Monoclinic SiGeS4 from first principles

This crystal was derived from SiS2 (I-42d) by making a 1 + 1 superlattice of Si and Ge (110) planes, then rearranging the Ge and Si atoms into a pattern of space group C2.

How was it computed?
HSE06: hybrid DFT (VASP), gave the structure
r2SCAN: meta-GGA DFT (VASP), relaxed for itself

Computing times, on virtual CPUs of a shared Intel Xeon server
Method | k-points | One run
HSE06 (VASP) | 2×2×2 | not given
r2SCAN (VASP) | 3×3×3 | not given
GLLB-SC (GPAW) | 3×3×3 | 7.4 min on 2 CPUs
MVS (VASP) | 3×3×3 | not given
CAM-B3LYP (VASP) | 2×2×2 | not given
One run is the wall time to compute the 24-atom cell from scratch, at fixed geometry with those k-points, plus any analysis of its bands, orbitals and charges, which differs between methods. Semilocal runs correct the energies, forces and stresses of HSE06 (VASP) for a coarse k-mesh, and a single run's time leaves them out.

The formation energy's elemental references include the S8 molecule. The HSE06 k-mesh is coarse, which can put its gap about 0.05 eV off.

What does the calculation predict?
Band gap (eV): HSE06 gives 4.00, r2SCAN gives 3.11
Formation energy (eV/atom): HSE06 gives −0.534, r2SCAN gives −0.585
Volume per atom (Å³): HSE06 gives 23.45, r2SCAN gives 23.19

In HSE06 the gap is direct in this ordered cell; the valence edge is mainly S p; the conduction edge is mainly S p and Ge s. CAM-B3LYP typically makes a semiconductor's gap 2.5 eV too wide. The hybrid CAM-B3LYP in the program VASP disagrees on the band gap, giving 6.82 eV.

What is known of its stability?
At 0 K, the machine-learned potential MACE-MPA-0 finds no imaginary vibration at the zone centre. In HSE06 another ordering, of space group I-4, lies 3 meV/atom lower.

Where are the atoms?
Monoclinic, C2 (No. 5), with a = 11.285 Å, b = 17.676 Å, c = 7.980 Å, β = 135.0°
Ge 2a (0, 0.1227, 0), 2b (0, 0.8774, 1/2), 4c (0.2520, 3/4, 0.007)
Si 2a (0, 0.6226, 0), 2b (0, 0.3773, 1/2), 4c (0.2548, 0.0000, 0.503)
S 4c (0.2410, 0.0597, 0.258), 4c (0.2621, 0.3129, 0.247), 4c (0.2290, 0.5608, 0.250), 4c (0.2301, 0.3167, 0.739), 4c (0.0098, 0.1859, 0.770), 4c (0.0220, 0.9415, 0.283), 4c (0.4857, 0.1844, 0.214), 4c (0.0162, 0.4381, 0.285)